Ru3NiCuAl3 (Amm2)

The starting structure is that of RuAl (Pm-3m), with 1/4 of the Al replaced by Cu and 1/4 of the Ru replaced by Ni in one ordered arrangement.

The geometry is from PBE (VASP, 500 eV cutoff) under symmetry constraints. Values from the machine-learned potential MACE-MPA-0 follow a separate relaxation.

Computing times, on virtual CPUs of a shared server
Method | k-points | One run
PBE (VASP) | 12×6×6 | 3.1 min on 1 CPU
r2SCAN (VASP) | 12×6×6 | 8.6 min on 2 CPUs
MACE-MPA-0 | n/a | under 1 s on 1 CPU
One run is the wall time to compute the 8-atom cell from scratch, at fixed geometry with those k-points, plus any analysis of its bands, orbitals and charges, which differs between methods.

The density of states is a broadened average over interpolated bands, and can be 20% or more from the value at the Fermi level itself. The properties listed below are for a state with no moment on Ni. The k-mesh alone can make changes of about 3% in the density of states, so its trend here is hardly resolved.

The crystal is orthorhombic (Amm2). Its primitive cell in POSCAR format:
Ru3NiCuAl3
1.0
-3.0153 0 0
0 -4.1807 4.1546
0 4.1807 4.1546
Al Ni Cu Ru
3 1 1 3
Direct
0 0.4895 0.9958
0 0.5022 0.5022
0 0.9958 0.4895
0.5 0.2555 0.2555
0 0.0134 0.0134
0.5 0.2439 0.7416
0.5 0.7581 0.7581
0.5 0.7416 0.2439

At 0 K, MACE-MPA-0 finds no imaginary vibration in a supercell of 16 atoms.

Method | Formation energy (eV/atom) | Volume per atom (Å³) | Bulk modulus (GPa) | Density of states at E_F (states/eV per atom)
PBE | −0.410 | 13.09 | n/a | 0.94
MACE-MPA-0 | −0.430 | 13.13 | 181 | n/a

It has no band gap in PBE, and the states at the Fermi level are mainly Ru d.